Relaxed structures: Hf2Ti2AlN3

The amount of Zr in Hf2Ti2AlN3 was varied, by putting it in place of one Hf atom in cells of 48 and 16 atoms. In each cell the atoms and the lattice relaxed.

Zr substituting for Hf in Hf2Ti2AlN3 (P63/mmc), 8.33% Zr, relaxed in r2SCAN (VASP):
{"group": "P31m", "cell": {"a": 5.377, "c": 23.977}, "sites": [["Al", "1a", 0, 0, 0.7505], ["Al", "2b", "1/3", "2/3", 0.7502], ["Al", "3c", 0, 0.3334, 0.2498], ["Hf", "1a", 0, 0, 0.9429], ["Hf", "2b", "1/3", "2/3", 0.5572], ["Hf", "2b", "1/3", "2/3", 0.9429], ["Hf", "3c", 0, 0.333, 0.4424], ["Hf", "3c", 0, 0.3333, 0.0573], ["N", "1a", 0, 0, 0.1105], ["N", "1a", 0, 0, 0.3891], ["N", "2b", "1/3", "2/3", 0.1104], ["N", "2b", "1/3", "2/3", 0.3892], ["N", "3c", 0, 0.3333, 0.8897], ["N", "3c", 0, 0.339, 0.6116], ["N", "3c", 0, 0.6621, 0.499], ["N", "3c", 0, 0.6667, 0.0001], ["Ti", "3c", 0, 0.6665, 0.3412], ["Ti", "3c", 0, 0.6666, 0.8419], ["Ti", "3c", 0, 0.6667, 0.1583], ["Ti", "3c", 0, 0.6682, 0.6586], ["Zr", "1a", 0, 0, 0.5574]]}

Zr substituting for Hf in Hf2Ti2AlN3 (P63/mmc), 8.33% Zr, relaxed in PBE (VASP):
{"group": "P31m", "cell": {"a": 5.4, "c": 24.055}, "sites": [["Al", "1a", 0, 0, 0.2495], ["Al", "2b", "1/3", "2/3", 0.2498], ["Al", "3c", 0, 0.3334, 0.7502], ["Hf", "1a", 0, 0, 0.0572], ["Hf", "2b", "1/3", "2/3", 0.0572], ["Hf", "2b", "1/3", "2/3", 0.4429], ["Hf", "3c", 0, 0.333, 0.5575], ["Hf", "3c", 0, 0.3333, 0.9427], ["N", "1a", 0, 0, 0.6115], ["N", "1a", 0, 0, 0.8888], ["N", "2b", "1/3", "2/3", 0.6114], ["N", "2b", "1/3", "2/3", 0.8889], ["N", "3c", 0, 0.3333, 0.111], ["N", "3c", 0, 0.3382, 0.3879], ["N", "3c", 0, 0.6627, 0.5008], ["N", "3c", 0, 0.6667, 0.9999], ["Ti", "3c", 0, 0.6665, 0.6586], ["Ti", "3c", 0, 0.6667, 0.158], ["Ti", "3c", 0, 0.6667, 0.8419], ["Ti", "3c", 0, 0.6681, 0.3416], ["Zr", "1a", 0, 0, 0.4426]]}

Zr substituting for Hf in Hf2Ti2AlN3 (P63/mmc), 25% Zr, relaxed in r2SCAN (VASP) (doubtful):
16
Lattice="-1.5529 2.6897 0 -1.5529 -2.6897 0 0 0 24.0542" pbc="T T T"
Hf -1.553 -0.897 1.365
N -1.553 0.897 2.64
Ti 0 0 3.786
Al -1.553 -0.897 5.985
Ti 0 0 8.203
N -1.553 0.897 9.281
Zr -1.553 -0.897 10.654
N 0 0 12.104
Hf -1.553 0.897 13.431
N -1.553 -0.897 14.712
Ti 0 0 15.87
Al -1.553 0.897 18.057
Ti 0 0 20.253
N -1.553 -0.897 21.399
Hf -1.553 0.897 22.674
N 0 0 24.048

Zr substituting for Hf in Hf2Ti2AlN3 (P63/mmc), 25% Zr, relaxed in PBE (VASP):
16
Lattice="-1.5595 2.7011 0 -1.5595 -2.7011 0 0 0 24.1179" pbc="T T T"
Hf -1.559 -0.9 1.371
N -1.559 0.9 2.667
Ti 0 0 3.797
Al -1.559 -0.9 6.006
Ti 0 0 8.231
N -1.559 0.9 9.305
Zr -1.559 -0.9 10.682
N 0 0 12.123
Hf -1.559 0.9 13.462
N -1.559 -0.9 14.763
Ti 0 0 15.902
Al -1.559 0.9 18.101
Ti 0 0 20.308
N -1.559 -0.9 21.438
Hf -1.559 0.9 22.734
N 0 0 24.112
